Relaxed structures: Cd3Zn5S4Se4

Hydrostatic pressure was applied to Cd3Zn5S4Se4. The atoms and the lattice relaxed at each pressure.

Cd3Zn5S4Se4 (P3m1), relaxed in PBEsol:
{"group": "P3m1", "cell": {"a": 3.986, "c": 26.449}, "sites": [["Cd", "1b", "1/3", "2/3", 0.1377], ["Cd", "1b", "1/3", "2/3", 0.7406], ["Cd", "1c", "2/3", "1/3", 0.8828], ["S", "1b", "1/3", "2/3", 0.2324], ["S", "1c", "2/3", "1/3", 0.3463], ["S", "1c", "2/3", "1/3", 0.7047], ["S", "1c", "2/3", "1/3", 0.9775], ["Se", "1a", 0, 0, 0.0945], ["Se", "1a", 0, 0, 0.5865], ["Se", "1b", "1/3", "2/3", 0.4637], ["Se", "1b", "1/3", "2/3", 0.8393], ["Zn", "1a", 0, 0, 0.0026], ["Zn", "1a", 0, 0, 0.4946], ["Zn", "1b", "1/3", "2/3", 0.3715], ["Zn", "1c", "2/3", "1/3", 0.2583], ["Zn", "1c", "2/3", "1/3", 0.6174]]}

Cd3Zn5S4Se4 (P3m1), at 2 GPa, relaxed in HSE06:
{"group": "P3m1", "cell": {"a": 3.994, "c": 26.482}, "sites": [["Cd", "1b", "1/3", "2/3", 0.1374], ["Cd", "1b", "1/3", "2/3", 0.7408], ["Cd", "1c", "2/3", "1/3", 0.8825], ["S", "1b", "1/3", "2/3", 0.232], ["S", "1c", "2/3", "1/3", 0.3462], ["S", "1c", "2/3", "1/3", 0.7052], ["S", "1c", "2/3", "1/3", 0.9772], ["Se", "1a", 0, 0, 0.0946], ["Se", "1a", 0, 0, 0.5867], ["Se", "1b", "1/3", "2/3", 0.4638], ["Se", "1b", "1/3", "2/3", 0.8394], ["Zn", "1a", 0, 0, 0.0026], ["Zn", "1a", 0, 0, 0.4947], ["Zn", "1b", "1/3", "2/3", 0.3715], ["Zn", "1c", "2/3", "1/3", 0.2581], ["Zn", "1c", "2/3", "1/3", 0.6176]]}

Cd3Zn5S4Se4 (P3m1), at 2 GPa, relaxed in PBEsol:
{"group": "P3m1", "cell": {"a": 3.943, "c": 26.243}, "sites": [["Cd", "1b", "1/3", "2/3", 0.1382], ["Cd", "1b", "1/3", "2/3", 0.7407], ["Cd", "1c", "2/3", "1/3", 0.8832], ["S", "1b", "1/3", "2/3", 0.2327], ["S", "1c", "2/3", "1/3", 0.3463], ["S", "1c", "2/3", "1/3", 0.7044], ["S", "1c", "2/3", "1/3", 0.9777], ["Se", "1a", 0, 0, 0.0944], ["Se", "1a", 0, 0, 0.5862], ["Se", "1b", "1/3", "2/3", 0.4635], ["Se", "1b", "1/3", "2/3", 0.8391], ["Zn", "1a", 0, 0, 0.0026], ["Zn", "1a", 0, 0, 0.4944], ["Zn", "1b", "1/3", "2/3", 0.3714], ["Zn", "1c", "2/3", "1/3", 0.2583], ["Zn", "1c", "2/3", "1/3", 0.6172]]}

Cd3Zn5S4Se4 (P3m1), at 2 GPa, relaxed in r2SCAN:
{"group": "P3m1", "cell": {"a": 3.971, "c": 26.442}, "sites": [["Cd", "1b", "1/3", "2/3", 0.1382], ["Cd", "1b", "1/3", "2/3", 0.7405], ["Cd", "1c", "2/3", "1/3", 0.883], ["S", "1b", "1/3", "2/3", 0.2328], ["S", "1c", "2/3", "1/3", 0.3465], ["S", "1c", "2/3", "1/3", 0.7039], ["S", "1c", "2/3", "1/3", 0.9777], ["Se", "1a", 0, 0, 0.0944], ["Se", "1a", 0, 0, 0.5861], ["Se", "1b", "1/3", "2/3", 0.4636], ["Se", "1b", "1/3", "2/3", 0.8389], ["Zn", "1a", 0, 0, 0.0029], ["Zn", "1a", 0, 0, 0.4944], ["Zn", "1b", "1/3", "2/3", 0.3718], ["Zn", "1c", "2/3", "1/3", 0.2588], ["Zn", "1c", "2/3", "1/3", 0.6169]]}

Cd3Zn5S4Se4 (P3m1), at 4 GPa, relaxed in HSE06:
{"group": "P3m1", "cell": {"a": 3.954, "c": 26.289}, "sites": [["Cd", "1b", "1/3", "2/3", 0.1378], ["Cd", "1b", "1/3", "2/3", 0.7409], ["Cd", "1c", "2/3", "1/3", 0.8829], ["S", "1b", "1/3", "2/3", 0.2323], ["S", "1c", "2/3", "1/3", 0.3463], ["S", "1c", "2/3", "1/3", 0.7048], ["S", "1c", "2/3", "1/3", 0.9775], ["Se", "1a", 0, 0, 0.0944], ["Se", "1a", 0, 0, 0.5865], ["Se", "1b", "1/3", "2/3", 0.4636], ["Se", "1b", "1/3", "2/3", 0.8392], ["Zn", "1a", 0, 0, 0.0025], ["Zn", "1a", 0, 0, 0.4946], ["Zn", "1b", "1/3", "2/3", 0.3714], ["Zn", "1c", "2/3", "1/3", 0.2582], ["Zn", "1c", "2/3", "1/3", 0.6174]]}

Cd3Zn5S4Se4 (P3m1), at 4 GPa, relaxed in PBEsol:
{"group": "P3m1", "cell": {"a": 3.905, "c": 26.065}, "sites": [["Cd", "1b", "1/3", "2/3", 0.1387], ["Cd", "1b", "1/3", "2/3", 0.7409], ["Cd", "1c", "2/3", "1/3", 0.8837], ["S", "1b", "1/3", "2/3", 0.2329], ["S", "1c", "2/3", "1/3", 0.3464], ["S", "1c", "2/3", "1/3", 0.7041], ["S", "1c", "2/3", "1/3", 0.978], ["Se", "1a", 0, 0, 0.0942], ["Se", "1a", 0, 0, 0.586], ["Se", "1b", "1/3", "2/3", 0.4633], ["Se", "1b", "1/3", "2/3", 0.8389], ["Zn", "1a", 0, 0, 0.0025], ["Zn", "1a", 0, 0, 0.4943], ["Zn", "1b", "1/3", "2/3", 0.3713], ["Zn", "1c", "2/3", "1/3", 0.2584], ["Zn", "1c", "2/3", "1/3", 0.617]]}

Cd3Zn5S4Se4 (P3m1), at 4 GPa, relaxed in r2SCAN:
{"group": "P3m1", "cell": {"a": 3.932, "c": 26.262}, "sites": [["Cd", "1b", "1/3", "2/3", 0.1386], ["Cd", "1b", "1/3", "2/3", 0.7406], ["Cd", "1c", "2/3", "1/3", 0.8835], ["S", "1b", "1/3", "2/3", 0.2331], ["S", "1c", "2/3", "1/3", 0.3465], ["S", "1c", "2/3", "1/3", 0.7036], ["S", "1c", "2/3", "1/3", 0.9779], ["Se", "1a", 0, 0, 0.0943], ["Se", "1a", 0, 0, 0.5858], ["Se", "1b", "1/3", "2/3", 0.4634], ["Se", "1b", "1/3", "2/3", 0.8387], ["Zn", "1a", 0, 0, 0.0028], ["Zn", "1a", 0, 0, 0.4943], ["Zn", "1b", "1/3", "2/3", 0.3717], ["Zn", "1c", "2/3", "1/3", 0.2588], ["Zn", "1c", "2/3", "1/3", 0.6167]]}

Cd3Zn5S4Se4 (P3m1), at 6 GPa, relaxed in HSE06:
{"group": "P3m1", "cell": {"a": 3.918, "c": 26.122}, "sites": [["Cd", "1b", "1/3", "2/3", 0.1382], ["Cd", "1b", "1/3", "2/3", 0.7411], ["Cd", "1c", "2/3", "1/3", 0.8833], ["S", "1b", "1/3", "2/3", 0.2325], ["S", "1c", "2/3", "1/3", 0.3463], ["S", "1c", "2/3", "1/3", 0.7046], ["S", "1c", "2/3", "1/3", 0.9777], ["Se", "1a", 0, 0, 0.0943], ["Se", "1a", 0, 0, 0.5862], ["Se", "1b", "1/3", "2/3", 0.4634], ["Se", "1b", "1/3", "2/3", 0.8391], ["Zn", "1a", 0, 0, 0.0025], ["Zn", "1a", 0, 0, 0.4945], ["Zn", "1b", "1/3", "2/3", 0.3714], ["Zn", "1c", "2/3", "1/3", 0.2582], ["Zn", "1c", "2/3", "1/3", 0.6172]]}

Cd3Zn5S4Se4 (P3m1), at 6 GPa, relaxed in PBEsol:
{"group": "P3m1", "cell": {"a": 3.87, "c": 25.912}, "sites": [["Cd", "1b", "1/3", "2/3", 0.1391], ["Cd", "1b", "1/3", "2/3", 0.741], ["Cd", "1c", "2/3", "1/3", 0.8841], ["S", "1b", "1/3", "2/3", 0.2331], ["S", "1c", "2/3", "1/3", 0.3464], ["S", "1c", "2/3", "1/3", 0.7038], ["S", "1c", "2/3", "1/3", 0.9782], ["Se", "1a", 0, 0, 0.0941], ["Se", "1a", 0, 0, 0.5857], ["Se", "1b", "1/3", "2/3", 0.4631], ["Se", "1b", "1/3", "2/3", 0.8388], ["Zn", "1a", 0, 0, 0.0025], ["Zn", "1a", 0, 0, 0.4942], ["Zn", "1b", "1/3", "2/3", 0.3712], ["Zn", "1c", "2/3", "1/3", 0.2584], ["Zn", "1c", "2/3", "1/3", 0.6168]]}

Cd3Zn5S4Se4 (P3m1), at 6 GPa, relaxed in r2SCAN:
{"group": "P3m1", "cell": {"a": 3.897, "c": 26.106}, "sites": [["Cd", "1b", "1/3", "2/3", 0.1391], ["Cd", "1b", "1/3", "2/3", 0.7408], ["Cd", "1c", "2/3", "1/3", 0.8839], ["S", "1b", "1/3", "2/3", 0.2332], ["S", "1c", "2/3", "1/3", 0.3466], ["S", "1c", "2/3", "1/3", 0.7033], ["S", "1c", "2/3", "1/3", 0.9781], ["Se", "1a", 0, 0, 0.0941], ["Se", "1a", 0, 0, 0.5855], ["Se", "1b", "1/3", "2/3", 0.4632], ["Se", "1b", "1/3", "2/3", 0.8386], ["Zn", "1a", 0, 0, 0.0028], ["Zn", "1a", 0, 0, 0.4943], ["Zn", "1b", "1/3", "2/3", 0.3716], ["Zn", "1c", "2/3", "1/3", 0.2589], ["Zn", "1c", "2/3", "1/3", 0.6165]]}
